Relaxed structures: SnGe3Te4

In SnGe3Te4, every Te atom was replaced by S or Se. Each began in the structure of SnGe3Te4, and the atoms and the lattice relaxed within its symmetry.

SnGe3Se4 (Cm), relaxed in PBEsol (GPAW):
{"group": "Cm", "cell": {"a": 7.018, "b": 3.977, "c": 13.327, "beta": 100.77}, "sites": [["Ge", "2a", 0.0045, 0, 0.01], ["Ge", "2a", 0.2547, 0.5, 0.2505], ["Ge", "2a", 0.4976, 0, 0.491], ["Se", "2a", 0.0979, 0, 0.3753], ["Se", "2a", 0.1031, 0.5, 0.8937], ["Se", "2a", 0.3441, 0.5, 0.6158], ["Se", "2a", 0.3509, 0, 0.1344], ["Sn", "2a", 0.2421, 0, 0.7504]]}
